Relaxed structures: Li2YScSeS3

In Li2YScSeS3, every Sc atom was replaced by Al, In or Lu. Each began in the structure of Li2YScSeS3, and the atoms and the lattice relaxed within its symmetry.

Li2YScSeS3 (Pm), relaxed in AM05 (VASP):
{"group": "Pm", "cell": {"a": 6.556, "b": 3.806, "c": 6.61, "beta": 110.13}, "sites": [["Li", "1a", 0.0007, 0, 0.9782], ["Li", "1b", 0.9957, 0.5, 0.5089], ["S", "1a", 0.2613, 0, 0.7427], ["S", "1a", 0.7445, 0, 0.267], ["S", "1b", 0.7422, 0.5, 0.7379], ["Sc", "1a", 0.505, 0, 0.5048], ["Se", "1b", 0.2432, 0.5, 0.2577], ["Y", "1b", 0.5074, 0.5, 0.0026]]}

Li2YScSeS3 (Pm), relaxed in vdW-DF-cx (SIESTA):
{"group": "Pm", "cell": {"a": 6.548, "b": 3.818, "c": 6.622, "beta": 110.01}, "sites": [["Li", "1a", 0.9969, 0, 0.9838], ["Li", "1b", 0.9971, 0.5, 0.5093], ["S", "1a", 0.2596, 0, 0.7417], ["S", "1a", 0.747, 0, 0.265], ["S", "1b", 0.744, 0.5, 0.7375], ["Sc", "1a", 0.506, 0, 0.5044], ["Se", "1b", 0.2428, 0.5, 0.2572], ["Y", "1b", 0.5066, 0.5, 0.0011]]}

Li2YAlSeS3 (Pm), relaxed in PBEsol (our DFT code):
{"group": "Pm", "cell": {"a": 6.502, "b": 3.713, "c": 6.503, "beta": 110.48}, "sites": [["Al", "1a", 0.5005, 0, 0.5024], ["Li", "1a", 0.0068, 0, 0.9613], ["Li", "1b", 0.9957, 0.5, 0.5113], ["S", "1a", 0.265, 0, 0.7341], ["S", "1a", 0.742, 0, 0.2878], ["S", "1b", 0.7307, 0.5, 0.7256], ["Se", "1b", 0.2477, 0.5, 0.2699], ["Y", "1b", 0.5115, 0.5, 0.0077]]}

Li2YAlSeS3 (Pm), relaxed in AM05 (VASP):
{"group": "Pm", "cell": {"a": 6.515, "b": 3.721, "c": 6.551, "beta": 110.41}, "sites": [["Al", "1a", 0.5029, 0, 0.501], ["Li", "1a", 0.9619, 0, 0.0076], ["Li", "1b", 0.51, 0.5, 0.9951], ["S", "1a", 0.2871, 0, 0.7393], ["S", "1a", 0.7345, 0, 0.267], ["S", "1b", 0.7254, 0.5, 0.7289], ["Se", "1b", 0.2709, 0.5, 0.2503], ["Y", "1b", 0.0073, 0.5, 0.5109]]}

Li2YAlSeS3 (Pm), relaxed in vdW-DF-cx (SIESTA):
{"group": "Pm", "cell": {"a": 6.514, "b": 3.744, "c": 6.549, "beta": 109.97}, "sites": [["Al", "1a", 0.5021, 0, 0.502], ["Li", "1a", 0.9763, 0, 0.9996], ["Li", "1b", 0.5107, 0.5, 0.9975], ["S", "1a", 0.2786, 0, 0.7443], ["S", "1a", 0.7351, 0, 0.2639], ["S", "1b", 0.7241, 0.5, 0.7329], ["Se", "1b", 0.2696, 0.5, 0.2505], ["Y", "1b", 0.0036, 0.5, 0.5094]]}

Li2YInSeS3 (Pm), relaxed in PBEsol (our DFT code):
{"group": "Pm", "cell": {"a": 6.593, "b": 3.834, "c": 6.624, "beta": 110.08}, "sites": [["In", "1a", 0.5015, 0, 0.5], ["Li", "1a", 0.9958, 0, 0.9736], ["Li", "1b", 0.9974, 0.5, 0.5123], ["S", "1a", 0.2563, 0, 0.7531], ["S", "1a", 0.7545, 0, 0.2603], ["S", "1b", 0.7473, 0.5, 0.7394], ["Se", "1b", 0.2379, 0.5, 0.2577], ["Y", "1b", 0.5093, 0.5, 0.0035]]}

Li2YInSeS3 (Pm), relaxed in AM05 (VASP):
{"group": "Pm", "cell": {"a": 6.642, "b": 3.843, "c": 6.644, "beta": 109.97}, "sites": [["In", "1a", 0.5018, 0, 0.5005], ["Li", "1a", 0.9963, 0, 0.9742], ["Li", "1b", 0.9968, 0.5, 0.5111], ["S", "1a", 0.2586, 0, 0.7539], ["S", "1a", 0.7514, 0, 0.2593], ["S", "1b", 0.7452, 0.5, 0.7388], ["Se", "1b", 0.241, 0.5, 0.259], ["Y", "1b", 0.5089, 0.5, 0.0031]]}

Li2YInSeS3 (Pm), relaxed in vdW-DF-cx (SIESTA):
{"group": "Pm", "cell": {"a": 6.642, "b": 3.864, "c": 6.66, "beta": 109.97}, "sites": [["In", "1a", 0.502, 0, 0.5005], ["Li", "1a", 0.9925, 0, 0.9802], ["Li", "1b", 0.9982, 0.5, 0.5111], ["S", "1a", 0.2554, 0, 0.7538], ["S", "1a", 0.7546, 0, 0.2559], ["S", "1b", 0.7496, 0.5, 0.7409], ["Se", "1b", 0.2391, 0.5, 0.2564], ["Y", "1b", 0.5085, 0.5, 0.0012]]}

Li2YLuSeS3 (Pm), relaxed in PBEsol (our DFT code):
{"group": "Pm", "cell": {"a": 6.543, "b": 3.857, "c": 6.69, "beta": 110.12}, "sites": [["Li", "1a", 0.9996, 0, 0.983], ["Li", "1b", 0.9979, 0.5, 0.5091], ["Lu", "1a", 0.5052, 0, 0.5046], ["S", "1a", 0.2576, 0, 0.7486], ["S", "1a", 0.7481, 0, 0.2585], ["S", "1b", 0.7494, 0.5, 0.7448], ["Se", "1b", 0.2353, 0.5, 0.2491], ["Y", "1b", 0.5069, 0.5, 0.0021]]}

Li2YLuSeS3 (Pm), relaxed in AM05 (VASP):
{"group": "Pm", "cell": {"a": 6.593, "b": 3.869, "c": 6.709, "beta": 109.99}, "sites": [["Li", "1a", 0.9999, 0, 0.9839], ["Li", "1b", 0.9977, 0.5, 0.5084], ["Lu", "1a", 0.5053, 0, 0.5048], ["S", "1a", 0.2598, 0, 0.7497], ["S", "1a", 0.7456, 0, 0.2571], ["S", "1b", 0.7475, 0.5, 0.7444], ["Se", "1b", 0.2376, 0.5, 0.2498], ["Y", "1b", 0.5066, 0.5, 0.0018]]}

Li2YLuSeS3 (Pm), relaxed in vdW-DF-cx (SIESTA):
{"group": "Pm", "cell": {"a": 6.585, "b": 3.877, "c": 6.718, "beta": 109.99}, "sites": [["Li", "1a", 0.9968, 0, 0.987], ["Li", "1b", 0.9984, 0.5, 0.5086], ["Lu", "1a", 0.5058, 0, 0.5043], ["S", "1a", 0.2576, 0, 0.7486], ["S", "1a", 0.7484, 0, 0.2563], ["S", "1b", 0.75, 0.5, 0.745], ["Se", "1b", 0.2369, 0.5, 0.2494], ["Y", "1b", 0.5061, 0.5, 0.0007]]}

Li2YAlSeS3 (Pm), held on the lattice of Li2YScSeS3, relaxed in r2SCAN (our DFT code):
{"group": "Pm", "cell": {"a": 6.609, "b": 3.838, "c": 6.677, "beta": 110.3}, "sites": [["Al", "1a", 0.4974, 0, 0.5026], ["Li", "1a", 0.006, 0, 0.9432], ["Li", "1b", 0.9926, 0.5, 0.5072], ["S", "1a", 0.2753, 0, 0.7404], ["S", "1a", 0.7319, 0, 0.2915], ["S", "1b", 0.7286, 0.5, 0.7284], ["Se", "1b", 0.2539, 0.5, 0.2757], ["Y", "1b", 0.5143, 0.5, 0.011]]}

Li2YAlSeS3 (Pm), held on the lattice of Li2YScSeS3, relaxed in PBEsol (our DFT code):
{"group": "Pm", "cell": {"a": 6.507, "b": 3.795, "c": 6.593, "beta": 110.23}, "sites": [["Al", "1a", 0.4988, 0, 0.5022], ["Li", "1a", 0.0071, 0, 0.956], ["Li", "1b", 0.9942, 0.5, 0.5106], ["S", "1a", 0.2707, 0, 0.738], ["S", "1a", 0.7371, 0, 0.2874], ["S", "1b", 0.7291, 0.5, 0.7246], ["Se", "1b", 0.2495, 0.5, 0.2723], ["Y", "1b", 0.5135, 0.5, 0.0089]]}

Li2YAlSeS3 (Pm), held on the lattice of Li2YScSeS3, relaxed in AM05 (VASP):
{"group": "Pm", "cell": {"a": 6.556, "b": 3.806, "c": 6.61, "beta": 110.13}, "sites": [["Al", "1a", 0.4993, 0, 0.5028], ["Li", "1a", 0.0082, 0, 0.9562], ["Li", "1b", 0.9931, 0.5, 0.5089], ["S", "1a", 0.2728, 0, 0.7388], ["S", "1a", 0.7341, 0, 0.2865], ["S", "1b", 0.7272, 0.5, 0.7243], ["Se", "1b", 0.2524, 0.5, 0.2738], ["Y", "1b", 0.5128, 0.5, 0.0086]]}

Li2YAlSeS3 (Pm), held on the lattice of Li2YScSeS3, relaxed in vdW-DF-cx (SIESTA):
{"group": "Pm", "cell": {"a": 6.548, "b": 3.818, "c": 6.622, "beta": 110.01}, "sites": [["Al", "1a", 0.5008, 0, 0.5019], ["Li", "1a", 0.0012, 0, 0.972], ["Li", "1b", 0.9965, 0.5, 0.5104], ["S", "1a", 0.2685, 0, 0.7376], ["S", "1a", 0.7397, 0, 0.279], ["S", "1b", 0.7312, 0.5, 0.7237], ["Se", "1b", 0.2514, 0.5, 0.2708], ["Y", "1b", 0.5108, 0.5, 0.0046]]}
